Trigonal GaBNSb from first principles

This crystal was built from GaAlNSb (R3m; itself made from GaSb by substitution) by replacing Al by B.

Structure relaxed by rev-vdW-DF2 in the program VASP.

Computing times, on virtual CPUs of a shared server
Method | k-points | One run
rev-vdW-DF2 (VASP) | 13×13×13 | 2.9 min on 2 CPUs
r2SCAN (VASP) | 13×13×13 | 9.9 min on 2 CPUs
One run is the wall time to compute the 4-atom cell from scratch, at fixed geometry with those k-points, plus any analysis of its bands, orbitals and charges, which differs between methods.

The cell's proportions changed by 61% as it relaxed. The density of states is a broadened average over interpolated bands, and can be 20% or more from the value at the Fermi level itself. In a related crystal, the density of states at E_F still moved on a denser k-mesh.

The crystal is trigonal (R3m). Its primitive cell in fractional coordinates:
a, b, c = 3.494, 3.494, 6.16 Å; α, β, γ = 106.48°, 106.48°, 60°
N 0.1118 0.1118 0.3355
B 0.0236 0.0236 0.0709
Ga 0.4806 0.4806 0.4419
Sb 0.6339 0.6339 0.9018

In rev-vdW-DF2 it is unstable against its elements.

Property | rev-vdW-DF2
Formation energy (eV/atom) | 0.037
Volume per atom (Å³) | 15.39
Density of states at E_F (states/eV per atom) | 0.13

It has no band gap in rev-vdW-DF2. Local-orbital LDA in the program SIESTA disagrees on the formation energy, giving −0.153 eV/atom.